Relaxed structures: Cu2Ga3

A uniaxial stress strained Cu2Ga3 along [0001]. Positive strain is tensile. The atoms and the rest of the lattice relaxed, so that the only stress is the imposed one.

Cu2Ga3 (P-3m1), relaxed in AM05 (VASP):
{"group": "P-3m1", "cell": {"a": 4.146, "c": 4.984}, "sites": [["Cu", "2d", "1/3", "2/3", 0.143], ["Ga", "1a", 0, 0, 0], ["Ga", "2d", "1/3", "2/3", 0.6362]]}

Cu2Ga3 (P-3m1), relaxed in optB88-vdW (SIESTA):
{"group": "P-3m1", "cell": {"a": 4.263, "c": 5.131}, "sites": [["Cu", "2d", "1/3", "2/3", 0.1348], ["Ga", "1a", 0, 0, 0], ["Ga", "2d", "1/3", "2/3", 0.6289]]}

Cu2Ga3 (P-3m1), +0.75% uniaxial strain along [0001], relaxed in r2SCAN (our DFT code):
{"group": "P-3m1", "cell": {"a": 4.148, "c": 5.031}, "sites": [["Cu", "2d", "1/3", "2/3", 0.1468], ["Ga", "1a", 0, 0, 0], ["Ga", "2d", "1/3", "2/3", 0.6378]]}

Cu2Ga3 (P-3m1), +0.75% uniaxial strain along [0001], relaxed in PBEsol (our DFT code):
{"group": "P-3m1", "cell": {"a": 4.139, "c": 5.022}, "sites": [["Cu", "2d", "1/3", "2/3", 0.1448], ["Ga", "1a", 0, 0, 0], ["Ga", "2d", "1/3", "2/3", 0.6369]]}

Cu2Ga3 (P-3m1), +0.75% uniaxial strain along [0001], relaxed in AM05 (VASP):
{"group": "P-3m1", "cell": {"a": 4.138, "c": 5.021}, "sites": [["Cu", "2d", "1/3", "2/3", 0.1442], ["Ga", "1a", 0, 0, 0], ["Ga", "2d", "1/3", "2/3", 0.6368]]}

Cu2Ga3 (P-3m1), +0.75% uniaxial strain along [0001], relaxed in HSE06 (our DFT code):
{"group": "P-3m1", "cell": {"a": 4.194, "c": 5.079}, "sites": [["Cu", "2d", "1/3", "2/3", 0.1431], ["Ga", "1a", 0, 0, 0], ["Ga", "2d", "1/3", "2/3", 0.6357]]}

Cu2Ga3 (P-3m1), +1.5% uniaxial strain along [0001], relaxed in r2SCAN (our DFT code):
{"group": "P-3m1", "cell": {"a": 4.138, "c": 5.069}, "sites": [["Cu", "2d", "1/3", "2/3", 0.1485], ["Ga", "1a", 0, 0, 0], ["Ga", "2d", "1/3", "2/3", 0.6386]]}

Cu2Ga3 (P-3m1), +1.5% uniaxial strain along [0001], relaxed in PBEsol (our DFT code):
{"group": "P-3m1", "cell": {"a": 4.129, "c": 5.059}, "sites": [["Cu", "2d", "1/3", "2/3", 0.1465], ["Ga", "1a", 0, 0, 0], ["Ga", "2d", "1/3", "2/3", 0.6378]]}

Cu2Ga3 (P-3m1), +1.5% uniaxial strain along [0001], relaxed in AM05 (VASP):
{"group": "P-3m1", "cell": {"a": 4.129, "c": 5.059}, "sites": [["Cu", "2d", "1/3", "2/3", 0.1456], ["Ga", "1a", 0, 0, 0], ["Ga", "2d", "1/3", "2/3", 0.6376]]}

Cu2Ga3 (P-3m1), +1.5% uniaxial strain along [0001], relaxed in HSE06 (our DFT code):
{"group": "P-3m1", "cell": {"a": 4.185, "c": 5.117}, "sites": [["Cu", "2d", "1/3", "2/3", 0.1447], ["Ga", "1a", 0, 0, 0], ["Ga", "2d", "1/3", "2/3", 0.6364]]}

Cu2Ga3 (P-3m1), +2.25% uniaxial strain along [0001], relaxed in r2SCAN (our DFT code):
{"group": "P-3m1", "cell": {"a": 4.128, "c": 5.106}, "sites": [["Cu", "2d", "1/3", "2/3", 0.1504], ["Ga", "1a", 0, 0, 0], ["Ga", "2d", "1/3", "2/3", 0.6396]]}

Cu2Ga3 (P-3m1), +2.25% uniaxial strain along [0001], relaxed in PBEsol (our DFT code):
{"group": "P-3m1", "cell": {"a": 4.118, "c": 5.097}, "sites": [["Cu", "2d", "1/3", "2/3", 0.1484], ["Ga", "1a", 0, 0, 0], ["Ga", "2d", "1/3", "2/3", 0.6388]]}

Cu2Ga3 (P-3m1), +2.25% uniaxial strain along [0001], relaxed in AM05 (VASP):
{"group": "P-3m1", "cell": {"a": 4.119, "c": 5.096}, "sites": [["Cu", "2d", "1/3", "2/3", 0.1471], ["Ga", "1a", 0, 0, 0], ["Ga", "2d", "1/3", "2/3", 0.6385]]}

Cu2Ga3 (P-3m1), +2.25% uniaxial strain along [0001], relaxed in HSE06 (our DFT code):
{"group": "P-3m1", "cell": {"a": 4.179, "c": 5.155}, "sites": [["Cu", "2d", "1/3", "2/3", 0.1457], ["Ga", "1a", 0, 0, 0], ["Ga", "2d", "1/3", "2/3", 0.6368]]}

Cu2Ga3 (P-3m1), +2.25% uniaxial strain along [0001], relaxed in optB88-vdW (SIESTA):
{"group": "P-3m1", "cell": {"a": 4.218, "c": 5.245}, "sites": [["Cu", "2d", "1/3", "2/3", 0.1444], ["Ga", "1a", 0, 0, 0], ["Ga", "2d", "1/3", "2/3", 0.6346]]}

Cu2Ga3 (P-3m1), +2.25% uniaxial strain along [0001], other dimensions held, relaxed in r2SCAN (our DFT code):
{"group": "P-3m1", "cell": {"a": 4.156, "c": 5.106}, "sites": [["Cu", "2d", "1/3", "2/3", 0.1485], ["Ga", "1a", 0, 0, 0], ["Ga", "2d", "1/3", "2/3", 0.6388]]}

Cu2Ga3 (P-3m1), +2.25% uniaxial strain along [0001], other dimensions held, relaxed in PBEsol (our DFT code):
{"group": "P-3m1", "cell": {"a": 4.147, "c": 5.097}, "sites": [["Cu", "2d", "1/3", "2/3", 0.1466], ["Ga", "1a", 0, 0, 0], ["Ga", "2d", "1/3", "2/3", 0.6381]]}

Cu2Ga3 (P-3m1), +2.25% uniaxial strain along [0001], other dimensions held, relaxed in AM05 (VASP):
{"group": "P-3m1", "cell": {"a": 4.146, "c": 5.096}, "sites": [["Cu", "2d", "1/3", "2/3", 0.1454], ["Ga", "1a", 0, 0, 0], ["Ga", "2d", "1/3", "2/3", 0.6378]]}

Cu2Ga3 (P-3m1), +2.25% uniaxial strain along [0001], other dimensions held, relaxed in HSE06 (our DFT code):
{"group": "P-3m1", "cell": {"a": 4.204, "c": 5.155}, "sites": [["Cu", "2d", "1/3", "2/3", 0.144], ["Ga", "1a", 0, 0, 0], ["Ga", "2d", "1/3", "2/3", 0.636]]}
